Relaxed structures: Ni2CuAl

Films of Ni2CuAl with (100) faces were cut to different thicknesses. Each has the bulk's composition, and bare surfaces. The in-plane lattice was held at the bulk's, and all atoms relaxed.

The (100) surface of Ni2CuAl (I-4m2), 3.6 Å film, relaxed in r2SCAN (VASP):
8
Lattice="7.1218 0 0 0 3.5646 0 0 0 14.7784" pbc="T T F"
Cu 0.044 1.782 6.312
Al 5.167 0 6.519
Ni 1.926 0 6.638
Ni 3.546 1.782 6.804
Ni 7.106 0 7.975
Ni 5.487 1.782 8.141
Al 1.606 1.782 8.259
Cu 3.605 0 8.466

The (100) surface of Ni2CuAl (I-4m2), 3.6 Å film, relaxed in PBEsol (VASP):
8
Lattice="7.1168 0 0 0 3.5564 0 0 0 14.7784" pbc="T T F"
Cu 0.057 1.778 6.34
Al 5.179 0 6.497
Ni 1.908 0 6.652
Ni 3.531 1.778 6.779
Ni 7.09 0 8
Ni 5.466 1.778 8.127
Al 1.621 1.778 8.282
Cu 3.615 0 8.438

The (100) surface of Ni2CuAl (I-4m2), 5.3 Å film, relaxed in r2SCAN (VASP):
12
Lattice="7.1218 0 0 0 3.5646 0 0 0 16.5568" pbc="T T F"
Al 5.293 0 6.537
Cu 0.002 1.782 6.532
Ni 1.809 0 6.578
Ni 3.572 1.782 6.552
Ni 0.006 0 8.278
Cu 3.564 0 8.278
Al 1.794 1.782 8.278
Ni 5.333 1.782 8.278
Ni 1.809 0 9.978
Al 5.293 0 10.02
Cu 0.002 1.782 10.024
Ni 3.572 1.782 10.005

The (100) surface of Ni2CuAl (I-4m2), 5.3 Å film, relaxed in PBEsol (VASP):
12
Lattice="7.1168 0 0 0 3.5564 0 0 0 16.5568" pbc="T T F"
Al 5.29 0 6.53
Cu 0.007 1.778 6.54
Ni 1.807 0 6.578
Ni 3.564 1.778 6.56
Ni 0.004 0 8.278
Cu 3.564 0 8.278
Al 1.792 1.778 8.278
Ni 5.329 1.778 8.278
Ni 1.807 0 9.978
Al 5.29 0 10.026
Cu 0.007 1.778 10.017
Ni 3.564 1.778 9.997

The (100) surface of Ni2CuAl (I-4m2), 7.1 Å film, relaxed in r2SCAN (VASP):
16
Lattice="7.1218 0 0 0 3.5646 0 0 0 18.3351" pbc="T T F"
Al 5.264 0 6.526
Cu 0.011 1.782 6.502
Ni 1.838 0 6.585
Ni 3.552 1.782 6.566
Ni 0.012 0 8.21
Ni 5.327 1.782 8.245
Cu 3.559 0 8.341
Al 1.803 1.782 8.289
Al 5.364 0 10.046
Cu 7.12 1.782 9.994
Ni 1.766 0 10.09
Ni 3.573 1.782 10.125
Ni 5.399 1.782 11.75
Cu 3.572 0 11.833
Ni 7.113 0 11.769
Al 1.703 1.782 11.809

The (100) surface of Ni2CuAl (I-4m2), 7.1 Å film, relaxed in PBEsol (VASP):
16
Lattice="7.1168 0 0 0 3.5564 0 0 0 18.3351" pbc="T T F"
Al 5.264 0 6.521
Cu 0.018 1.778 6.512
Ni 1.833 0 6.588
Ni 3.544 1.778 6.572
Ni 0.01 0 8.217
Ni 5.324 1.778 8.243
Cu 3.557 0 8.338
Al 1.801 1.778 8.294
Al 5.359 0 10.041
Cu 7.116 1.778 9.997
Ni 1.766 0 10.092
Ni 3.569 1.778 10.118
Ni 5.391 1.778 11.747
Cu 3.576 0 11.823
Ni 7.102 0 11.763
Al 1.706 1.778 11.814
